Relaxed structures: MnPd14Ag

One point defect at a time was put into MnPd14Ag: Pd vacancy (site 2 of 5); B interstitial; O interstitial. The perfect cell has 32 atoms. Its lattice was held, and the atoms relaxed.

MnPd14Ag (P4/mmm), spin-polarized, relaxed in r2SCAN:
{"group": "P4/mmm", "cell": {"a": 5.535, "c": 7.861}, "sites": [["Ag", "1c", 0.5, 0.5, 0], ["Mn", "1a", 0, 0, 0], ["Pd", "1b", 0, 0, 0.5], ["Pd", "1d", 0.5, 0.5, 0.5], ["Pd", "2e", 0, 0.5, 0.5], ["Pd", "2f", 0, 0.5, 0], ["Pd", "8r", 0.2476, 0.2476, 0.2491]]}

MnPd14Ag (P4/mmm), spin-polarized, relaxed in PBEsol:
{"group": "P4/mmm", "cell": {"a": 5.484, "c": 7.771}, "sites": [["Ag", "1c", 0.5, 0.5, 0], ["Mn", "1a", 0, 0, 0], ["Pd", "1b", 0, 0, 0.5], ["Pd", "1d", 0.5, 0.5, 0.5], ["Pd", "2e", 0, 0.5, 0.5], ["Pd", "2f", 0, 0.5, 0], ["Pd", "8r", 0.2474, 0.2474, 0.2488]]}

A neutral Pd vacancy (site 2 of 5) in MnPd14Ag (P4/mmm), 32-atom cell, spin-polarized, relaxed in r2SCAN:
{"group": "I4/mmm", "cell": {"a": 7.828, "c": 15.722}, "sites": [["Ag", "4e", 0, 0, 0.2496], ["Mn", "4d", 0, 0.5, 0.25], ["Pd", "2a", 0, 0, 0], ["Pd", "4c", 0, 0.5, 0], ["Pd", "8f", 0.25, 0.25, 0.25], ["Pd", "8h", 0.2484, 0.2484, 0.5], ["Pd", "16n", 0, 0.2483, 0.3767], ["Pd", "16n", 0, 0.2539, 0.1249]]}

A neutral Pd vacancy (site 2 of 5) in MnPd14Ag (P4/mmm), 32-atom cell, spin-polarized, relaxed in PBEsol:
{"group": "I4/mmm", "cell": {"a": 7.756, "c": 15.542}, "sites": [["Ag", "4e", 0, 0, 0.2495], ["Mn", "4d", 0, 0.5, 0.25], ["Pd", "2a", 0, 0, 0], ["Pd", "4c", 0, 0.5, 0], ["Pd", "8f", 0.25, 0.25, 0.25], ["Pd", "8h", 0.2478, 0.2478, 0.5], ["Pd", "16n", 0, 0.2486, 0.3764], ["Pd", "16n", 0, 0.254, 0.1249]]}

A neutral B interstitial in MnPd14Ag (P4/mmm), 32-atom cell, spin-polarized, relaxed in r2SCAN:
{"group": "Imm2", "cell": {"a": 7.828, "b": 15.722, "c": 7.828}, "sites": [["Ag", "4d", 0, 0.2499, 0.4915], ["B", "2b", 0, 0.5, 0.7425], ["Mn", "4d", 0, 0.2495, 0.9945], ["Pd", "2a", 0, 0, 0.4947], ["Pd", "2a", 0, 0, 0.9898], ["Pd", "2b", 0, 0.5, 0.0026], ["Pd", "2b", 0, 0.5, 0.4828], ["Pd", "4c", 0.2385, 0, 0.2424], ["Pd", "4c", 0.2466, 0, 0.7424], ["Pd", "4d", 0, 0.1263, 0.7443], ["Pd", "4d", 0, 0.1271, 0.2401], ["Pd", "4d", 0, 0.3697, 0.7437], ["Pd", "4d", 0, 0.3736, 0.2404], ["Pd", "8e", 0.2453, 0.1265, 0.9906], ["Pd", "8e", 0.2492, 0.2503, 0.2424], ["Pd", "8e", 0.2492, 0.3736, 0.9942]]}

A neutral B interstitial in MnPd14Ag (P4/mmm), 32-atom cell, spin-polarized, relaxed in PBEsol:
{"group": "Imm2", "cell": {"a": 7.756, "b": 15.542, "c": 7.756}, "sites": [["Ag", "4d", 0, 0.2497, 0.4915], ["B", "2b", 0, 0.5, 0.7423], ["Mn", "4d", 0, 0.2494, 0.9944], ["Pd", "2a", 0, 0, 0.4949], ["Pd", "2a", 0, 0, 0.9898], ["Pd", "2b", 0, 0.5, 0.0035], ["Pd", "2b", 0, 0.5, 0.4816], ["Pd", "4c", 0.2378, 0, 0.2424], ["Pd", "4c", 0.2465, 0, 0.7424], ["Pd", "4d", 0, 0.1263, 0.7445], ["Pd", "4d", 0, 0.1275, 0.2399], ["Pd", "4d", 0, 0.369, 0.7443], ["Pd", "4d", 0, 0.3733, 0.2403], ["Pd", "8e", 0.2453, 0.1266, 0.991], ["Pd", "8e", 0.2486, 0.3735, 0.9938], ["Pd", "8e", 0.249, 0.2505, 0.2423]]}

A neutral O interstitial in MnPd14Ag (P4/mmm), 32-atom cell, spin-polarized, relaxed in r2SCAN:
33
Lattice="-5.535 5.535 0 -5.535 -5.535 0 5.535 0 7.861" pbc="T T T"
Mn -5.565 -5.492 -0.001
Pd -5.571 -2.768 -0.001
Mn -5.565 -0.044 -0.001
Ag -2.805 -2.768 0.06
Pd -5.586 2.768 0.055
Pd -1.445 -1.144 1.874
Pd -6.98 1.144 1.874
Pd -4.228 -4.176 1.978
Pd -6.951 -1.439 1.961
Pd -4.228 -1.359 1.978
Pd -4.193 1.369 1.986
Pd -1.416 1.439 1.961
Pd -4.193 4.166 1.986
O -1.38 -2.768 2.965
Pd -5.575 -0.02 3.96
Pd -2.819 0.027 3.972
Pd -0.04 0.02 3.96
Pd 2.716 -0.027 3.972
Pd -2.747 2.768 3.988
Pd -0.088 2.768 3.986
Pd -2.995 -2.768 4.071
Pd -5.347 2.768 4.098
Pd -1.399 -4.167 5.908
Pd -1.399 -1.368 5.908
Pd -4.257 -1.359 5.955
Pd 1.378 -1.356 5.977
Pd -4.157 1.356 5.977
Pd -1.415 1.366 5.965
Pd 1.278 1.359 5.955
Pd -1.415 4.169 5.965
Ag 2.715 2.768 7.849
Pd -2.828 -0.054 7.852
Pd 2.707 0.054 7.852

A neutral O interstitial in MnPd14Ag (P4/mmm), 32-atom cell, spin-polarized, relaxed in PBEsol:
33
Lattice="-5.4842 5.4842 0 -5.4842 -5.4842 0 5.4842 0 7.7712" pbc="T T T"
Pd -5.518 -2.742 0.003
Ag -2.778 -2.742 0.059
Pd -5.533 2.742 0.05
Pd -1.414 -1.136 1.837
Pd -6.898 1.136 1.837
Pd -6.886 -1.426 1.94
Pd -1.402 1.426 1.94
Pd -4.186 -4.138 1.956
Pd -4.186 -1.346 1.956
Pd -4.156 1.357 1.964
Pd -4.156 4.127 1.964
O -1.378 -2.742 2.923
Pd -5.525 -0.016 3.914
Pd -2.791 0.021 3.923
Pd -0.04 0.016 3.914
Pd 2.693 -0.021 3.923
Pd -2.724 2.742 3.943
Pd -0.089 2.742 3.942
Pd -2.966 -2.742 4.034
Pd -5.308 2.742 4.051
Pd -1.387 -4.129 5.847
Pd -1.387 -1.355 5.847
Pd -4.219 -1.344 5.891
Pd 1.361 -1.342 5.91
Pd -4.123 1.342 5.91
Pd -1.404 1.35 5.899
Pd 1.265 1.344 5.891
Pd -1.404 4.134 5.899
Mn -0.029 -5.437 7.77
Pd -2.807 -0.053 7.765
Mn -0.029 -0.047 7.77
Pd 2.677 0.053 7.765
Ag 2.69 2.742 7.762
